Tetragonal Mg3TaAu4 from first principles

Mg3TaAu4 was modelled from Mg3HfAu4 (P4/mmm) by replacing Hf by Ta.

Method
Our DFT code relaxed the cell in r2SCAN, with our DFT code's soft PAW datasets, plane waves to 500 eV, Gaussian smearing of 0.1 eV. A copy was also relaxed with the hybrid HSE06 (our DFT code), PBEsol (our DFT code) and the machine-learned potential MACE-MPA-0.

Computing times, on virtual CPUs of a shared AMD EPYC server
Method | k-points | One run
r2SCAN (our DFT code) | 11×11×3 | 46 s on 1 CPU
r2SCAN (VASP) | 11×11×3 | not given
PBEsol (our DFT code) | 11×11×3 | 36 s on 1 CPU
SCAN (VASP) | 11×11×3 | not given
OFR2 (VASP) | 11×11×3 | not given
HSE06 (our DFT code) | 9×9×3 | 36 s on 6 CPUs
MACE-MPA-0 | n/a | under 1 s on 1 CPU
One run is the wall time to compute the 8-atom cell from scratch, at fixed geometry with those k-points, plus any analysis of its bands, orbitals and charges, which differs between methods.

HSE06 tends to make a metal's bands too wide and its moments too large, so a GGA is often nearer to measurement. The density of states is a broadened average over interpolated bands, and can be 20% or more from the value at the Fermi level itself.

Properties
Property | r2SCAN | HSE06 | PBEsol | MACE-MPA-0
Formation energy (eV/atom) | −0.424 | −0.406 | −0.428 | −0.418
Volume per atom (Å³) | 17.35 | 17.46 | 17.13 | 17.68
Bulk modulus (GPa) | 113 | 108 | 114 | 98
Density of states at E_F (states/eV per atom) | 0.37 | 0.35 | 0.39 | n/a
Shear modulus (GPa) | 46 | n/a | 43 | 34
Debye temperature from elasticity (K) | 248 | n/a | 238 | 215
Highest phonon at Γ (cm⁻¹) | n/a | 259 | 264 | 252

It has no band gap in r2SCAN. It has none in HSE06 either. SCAN in the program VASP disagrees on the formation energy, giving −0.585 eV/atom.

Stability
At 0 K, PBEsol finds no imaginary vibration at the zone centre.

Structure
The crystal is tetragonal (P4/mmm). Its primitive cell in POSCAR format:
Mg3TaAu4
1.0
3.1021 0 0
0 3.1021 0
0 0 14.4263
Mg Ta Au
3 1 4
Direct
0 0 0
0 0 0.2465
0 0 0.7535
0 0 0.5
0.5 0.5 0.1228
0.5 0.5 0.8772
0.5 0.5 0.3711
0.5 0.5 0.6289